Relaxed structures: Sr2ZrTiO6

Films of Sr2ZrTiO6 with (100) faces were cut to different thicknesses. Each has the bulk's composition, and bare surfaces. The in-plane lattice was held at the bulk's, and all atoms relaxed.

Sr2ZrTiO6 (I4/m), relaxed in PBEsol (Quantum ESPRESSO):
{"group": "I4/m", "cell": {"a": 5.605, "c": 8.071}, "sites": [["O", "4e", 0, 0, 0.2429], ["O", "8h", 0.1957, 0.2889, 0], ["Sr", "4d", 0, 0.5, 0.25], ["Ti", "2a", 0, 0, 0], ["Zr", "2b", 0, 0, 0.5]]}
